Relaxed structures: CrPt4

In CrPt4, every Pt atom was replaced by Cu or Ag. Each began in the structure of CrPt4, and the atoms and the lattice relaxed within its symmetry.

CrAg4 (P-1), held on the lattice of CrPt4, spin-polarized, relaxed in PBEsol (VASP):
{"group": "P-1", "cell": {"a": 3.859, "b": 4.738, "c": 4.742, "alpha": 80.43, "beta": 66.0, "gamma": 66.0}, "sites": [["Ag", "2i", 0.201, 0.3994, 0.197], ["Ag", "2i", 0.399, 0.8031, 0.3994], ["Cr", "1a", 0, 0, 0]]}
